Relaxed structures: Au4CuIn2Sn

Hydrostatic pressure was applied to Au4CuIn2Sn. The atoms and the lattice relaxed at each pressure.

Au4CuIn2Sn (Pmm2), unstable to distortion according to a learned potential, relaxed in PBEsol (VASP):
{"group": "Pmm2", "cell": {"a": 3.39, "b": 4.327, "c": 10.526}, "sites": [["Au", "1a", 0, 0, 0.4158], ["Au", "1b", 0, 0.5, 0.6024], ["Au", "1c", 0.5, 0, 0.9066], ["Au", "1d", 0.5, 0.5, 0.0727], ["Cu", "1b", 0, 0.5, 0.8613], ["In", "1a", 0, 0, 0.1401], ["In", "1c", 0.5, 0, 0.6567], ["Sn", "1d", 0.5, 0.5, 0.3444]]}

Au4CuIn2Sn (Pmm2), at 4 GPa, relaxed in r2SCAN (VASP):
{"group": "Pmm2", "cell": {"a": 3.401, "b": 4.31, "c": 10.449}, "sites": [["Au", "1a", 0, 0, 0.4123], ["Au", "1b", 0, 0.5, 0.6044], ["Au", "1c", 0.5, 0, 0.9063], ["Au", "1d", 0.5, 0.5, 0.0757], ["Cu", "1b", 0, 0.5, 0.8616], ["In", "1a", 0, 0, 0.1389], ["In", "1c", 0.5, 0, 0.6555], ["Sn", "1d", 0.5, 0.5, 0.3454]]}

Au4CuIn2Sn (Pmm2), at 4 GPa, relaxed in PBEsol (VASP):
{"group": "Pmm2", "cell": {"a": 3.255, "b": 4.342, "c": 10.479}, "sites": [["Au", "1a", 0, 0, 0.418], ["Au", "1b", 0, 0.5, 0.6014], ["Au", "1c", 0.5, 0, 0.9072], ["Au", "1d", 0.5, 0.5, 0.0714], ["Cu", "1b", 0, 0.5, 0.8585], ["In", "1a", 0, 0, 0.1428], ["In", "1c", 0.5, 0, 0.6585], ["Sn", "1d", 0.5, 0.5, 0.3422]]}

Au4CuIn2Sn (Pmm2), at 8 GPa, relaxed in r2SCAN (VASP):
{"group": "Pmm2", "cell": {"a": 3.302, "b": 4.301, "c": 10.414}, "sites": [["Au", "1a", 0, 0, 0.4144], ["Au", "1b", 0, 0.5, 0.6032], ["Au", "1c", 0.5, 0, 0.9062], ["Au", "1d", 0.5, 0.5, 0.0746], ["Cu", "1b", 0, 0.5, 0.8604], ["In", "1a", 0, 0, 0.1409], ["In", "1c", 0.5, 0, 0.6567], ["Sn", "1d", 0.5, 0.5, 0.3435]]}

Au4CuIn2Sn (Pmm2), at 8 GPa, relaxed in PBEsol (VASP):
{"group": "Pmm2", "cell": {"a": 3.131, "b": 4.385, "c": 10.41}, "sites": [["Au", "1a", 0, 0, 0.4198], ["Au", "1b", 0, 0.5, 0.6], ["Au", "1c", 0.5, 0, 0.9086], ["Au", "1d", 0.5, 0.5, 0.0699], ["Cu", "1b", 0, 0.5, 0.8557], ["In", "1a", 0, 0, 0.1459], ["In", "1c", 0.5, 0, 0.6603], ["Sn", "1d", 0.5, 0.5, 0.3399]]}

Au4CuIn2Sn (Pmm2), at 12 GPa, relaxed in r2SCAN (VASP):
{"group": "Pmm2", "cell": {"a": 3.171, "b": 4.327, "c": 10.428}, "sites": [["Au", "1a", 0, 0, 0.4172], ["Au", "1b", 0, 0.5, 0.6021], ["Au", "1c", 0.5, 0, 0.9068], ["Au", "1d", 0.5, 0.5, 0.0725], ["Cu", "1b", 0, 0.5, 0.8576], ["In", "1a", 0, 0, 0.1437], ["In", "1c", 0.5, 0, 0.6593], ["Sn", "1d", 0.5, 0.5, 0.3408]]}

Au4CuIn2Sn (Pmm2), at 12 GPa, relaxed in PBEsol (VASP):
{"group": "Pmm2", "cell": {"a": 3.072, "b": 4.379, "c": 10.337}, "sites": [["Au", "1a", 0, 0, 0.4206], ["Au", "1b", 0, 0.5, 0.5989], ["Au", "1c", 0.5, 0, 0.9094], ["Au", "1d", 0.5, 0.5, 0.0696], ["Cu", "1b", 0, 0.5, 0.8538], ["In", "1a", 0, 0, 0.1475], ["In", "1c", 0.5, 0, 0.6613], ["Sn", "1d", 0.5, 0.5, 0.3389]]}

Au4CuIn2Sn (Pmm2), at 16 GPa, relaxed in r2SCAN (VASP):
{"group": "Pmm2", "cell": {"a": 3.085, "b": 4.365, "c": 10.339}, "sites": [["Au", "1a", 0, 0, 0.4188], ["Au", "1b", 0, 0.5, 0.6007], ["Au", "1c", 0.5, 0, 0.9081], ["Au", "1d", 0.5, 0.5, 0.0713], ["Cu", "1b", 0, 0.5, 0.8554], ["In", "1a", 0, 0, 0.146], ["In", "1c", 0.5, 0, 0.6603], ["Sn", "1d", 0.5, 0.5, 0.3394]]}

Au4CuIn2Sn (Pmm2), at 16 GPa, relaxed in PBEsol (VASP):
{"group": "Pmm2", "cell": {"a": 3.023, "b": 4.368, "c": 10.283}, "sites": [["Au", "1a", 0, 0, 0.4214], ["Au", "1b", 0, 0.5, 0.598], ["Au", "1c", 0.5, 0, 0.91], ["Au", "1d", 0.5, 0.5, 0.0692], ["Cu", "1b", 0, 0.5, 0.8522], ["In", "1a", 0, 0, 0.149], ["In", "1c", 0.5, 0, 0.6623], ["Sn", "1d", 0.5, 0.5, 0.3379]]}
